Relaxed structures: Hf3Zr2S9Se

In Hf3Zr2S9Se, one S atom in 18 (site 4 of 9) was replaced by P, As or I. All runs used one cell of 30 atoms, in which the atoms and the lattice relaxed.

Hf3Zr2S9Se (Cm), relaxed in rVV10:
{"group": "Cm", "cell": {"a": 31.983, "b": 3.695, "c": 5.893, "beta": 90.08}, "sites": [["Hf", "2a", 0.1, 0.5, 0.0024], ["Hf", "2a", 0.199, 0, 0.0005], ["Hf", "2a", 0.3004, 0.5, 0.0037], ["S", "2a", 0.0342, 0.5, 0.2518], ["S", "2a", 0.0671, 0, 0.7566], ["S", "2a", 0.1333, 0, 0.2483], ["S", "2a", 0.1658, 0.5, 0.7546], ["S", "2a", 0.2331, 0.5, 0.2413], ["S", "2a", 0.3328, 0, 0.2468], ["S", "2a", 0.3667, 0.5, 0.7554], ["S", "2a", 0.4336, 0.5, 0.252], ["S", "2a", 0.467, 0, 0.7554], ["Se", "2a", 0.2664, 0, 0.7244], ["Zr", "2a", 0.0003, 0, 0.0051], ["Zr", "2a", 0.4003, 0, 0.0019]]}

P substituting for S (site 4 of 9) in Hf3Zr2S9Se (Cm), 1 in 18, relaxed in rVV10:
30
Lattice="-0.003 3.685 5.8467 0.0032 3.6849 -5.8466 -16.0339 1.842 0.0088" pbc="T T T"
S -4.282 3.674 -4.403
S -13.87 5.525 -4.383
Se -7.495 5.528 -4.233
P -5.346 1.842 -1.536
S -14.941 3.685 -1.451
S -2.112 3.694 -1.478
S -5.345 5.527 -1.476
S -8.568 3.693 -1.419
S -11.77 5.525 -1.445
S -14.939 7.369 -1.449
S -8.568 7.361 -1.42
Hf -6.372 3.667 -0.054
Hf -6.37 7.387 -0.053
Zr 0 0.008 0.002
Hf -9.665 1.84 -0.019
Zr -3.229 1.843 -0.025
Hf -12.836 3.684 0.013
Zr 0 3.677 0.003
Hf -9.671 5.529 0.001
Zr -3.181 5.527 -0.026
Hf -12.846 7.37 0.009
S -4.284 3.696 1.443
S -1.055 1.842 1.461
S -10.709 3.681 1.455
S -13.873 5.529 1.464
S -1.068 5.528 1.463
S -10.707 7.373 1.452
Se -7.472 5.527 1.617
S -2.115 3.675 4.368
S -11.777 5.529 4.397

As substituting for S (site 4 of 9) in Hf3Zr2S9Se (Cm), 1 in 18, relaxed in rVV10:
30
Lattice="0.0182 3.6874 5.869 -0.0179 3.6874 -5.869 -16.0505 1.8431 -0.049" pbc="T T T"
Zr -16.063 5.535 -5.901
S -4.331 3.67 -4.444
S -13.904 5.527 -4.444
Se -7.522 5.531 -4.299
As -5.3 1.843 -1.689
S -14.955 3.687 -1.49
S -8.581 3.695 -1.46
S -2.101 3.69 -1.466
S -11.79 5.528 -1.49
S -5.345 5.531 -1.506
S -14.951 7.374 -1.491
S -8.581 7.366 -1.462
Hf -9.677 1.841 -0.058
Hf -6.404 3.689 -0.077
Hf -9.694 5.533 -0.051
Hf -6.402 7.372 -0.076
Zr -3.2 1.844 0.026
Hf -12.848 3.685 -0.026
Zr -16.043 5.526 -0.03
Zr -3.179 5.53 -0.049
Hf -12.858 7.376 -0.029
S -10.722 3.685 1.413
S -4.312 3.705 1.425
S -13.885 5.534 1.425
S -10.719 7.376 1.41
S -1.043 1.844 1.484
S -1.082 5.532 1.47
Se -7.495 5.53 1.577
S -2.084 3.685 4.403
S -11.77 5.533 4.379

I substituting for S (site 4 of 9) in Hf3Zr2S9Se (Cm), 1 in 18, relaxed in rVV10:
30
Lattice="0.0682 3.6961 6.0392 -0.0689 3.6977 -6.0402 -16.0467 1.8501 -0.1866" pbc="T T T"
S -4.377 3.734 -4.693
S -13.96 5.545 -4.737
Se -7.576 5.547 -4.497
I -5.303 1.849 -1.934
S -14.926 3.698 -1.658
S -14.921 7.396 -1.67
S -11.788 5.549 -1.636
S -8.558 3.696 -1.511
S -2.076 3.687 -1.499
S -5.385 5.546 -1.489
S -8.559 7.396 -1.511
Hf -12.868 3.688 -0.162
Hf -9.756 5.543 -0.177
Zr -15.997 5.57 -0.201
Hf -12.852 7.405 -0.152
Zr -16.006 9.221 -0.205
Hf -9.695 1.852 -0.104
Zr -3.166 5.546 -0.072
Hf -6.478 3.786 -0.009
Hf -6.48 7.308 -0.01
Zr -3.009 1.85 0.07
S -10.749 3.708 1.322
S -4.309 3.661 1.347
S -13.891 5.548 1.295
S -10.747 7.385 1.324
S -1.003 1.847 1.515
S -1.084 5.545 1.454
Se -7.612 5.546 1.584
S -11.689 5.544 4.437
S -2.007 3.708 4.539
